Magnetic moments of V9Ag3O16 (P-4m2)

The starting structure is that of Co9Cu3O16 (C222), with Co replaced by V, and Cu replaced by Ag.

Method
VASP relaxed the atoms and the lattice in PBE+U, with PBE PAW potentials (O, V_pv, Ag), a 520 eV cutoff, Gaussian smearing of 0.05 eV, U = 3.25 eV on V d and 4×4×3 k-points along the computed cell's own vectors. r2SCAN was run once at that geometry, with no U, from the same starting spins. The spins are collinear and spin–orbit coupling is left out, so no moment has an orbital part. An atom's moment is the part within a sphere round it, so the atoms' moments needn't add up to the cell's. In a test, such moments on V to Ni lay typically 0.2 to 0.4 μB from measured ordered moments. In a test, a search of spin orders like the one below ended with antiparallel spins for three in four known antiferromagnets, and with parallel ones for seven in eight ferromagnets.

Computing times, on virtual CPUs of a shared Intel Xeon server
Method | k-points | Work | Runs | Total CPU time
PBE+U (VASP) | 4×4×3 | 1 cell of 28 atoms, relaxed | 7 | 19 h
r2SCAN (VASP) | 4×4×3 | 1 cell of 28 atoms, fixed geometry | 1 | 1.7 h
A total includes any relaxation, mostly from another method's geometry, and further runs for band edges, spin states, other properties or references, whose cells and meshes can differ.

In a metal, r2SCAN tends to overstate moments. The PBE+U formation energy is against the pure elements, each relaxed by the same method but with no U on V. It includes the fitted corrections of Wang et al. (2021) that the Materials Project uses: −0.687 eV for each O and −1.700 eV for each V. In a test on known compounds, such values lay typically 0.05 eV per atom from measured enthalpies, and over 0.18 in one case of ten. It doesn't show whether the crystal is stable against other compounds.

Results
Property | Method and value
Net spin moment of the 28-atom cell | PBE+U gives 16.00 μB, r2SCAN gives 16.00 μB
Formation energy | PBE+U gives −2.094 eV/atom
Volume | PBE+U gives 12.11 Å³ per atom

In PBE+U the state given has parallel spins, and no gap or one of under 0.1 eV. Its spins started with sizes of 3 μB on V. The crystal was first relaxed from a start with parallel spins, and two other patterns of signs were then tried at that geometry. The first state is the one given. The nearest other had antiparallel spins that don't cancel, with a net moment of 2.00 μB for this cell, and lay 13 meV per atom of V above it. An order that wasn't tried may lie lower. The relaxation kept the symmetry of the atoms and their starting spins. Any distortions of under 0.02 Å were then averaged out. The crystal started in the space group C222 and ended in P-4m2.

Structure
The crystal is tetragonal, P-4m2 (No. 115), with a = 6.160 Å, c = 8.934 Å. These and the sites are of the conventional cell, and the computed one has 28 atoms.

Element | Site | Position | Spin moment in PBE+U (μB) | Spin moment in r2SCAN (μB)
O | 4j | 0, 0.2885, 0.1622 | −0.08 | −0.07
O | 4k | 1/2, 0.2882, 0.1026 | −0.05 | −0.05
O | 4k | 0.2339, 1/2, 0.3777 | −0.02 | −0.02
O | 4j | 0.2114, 0, 0.3988 | −0.07 | −0.06
V | 4k | 0.2567, 1/2, 0.1297 | 1.90 | 1.84
V | 4j | 0, 0.2488, 0.3791 | 1.68 | 1.64
V | 1c | 1/2, 1/2, 1/2 | 1.96 | 1.91
Ag | 2g | 1/2, 0, 0.2476 | −0.08 | −0.06
Ag | 1a | 0, 0, 0 | −0.08 | −0.04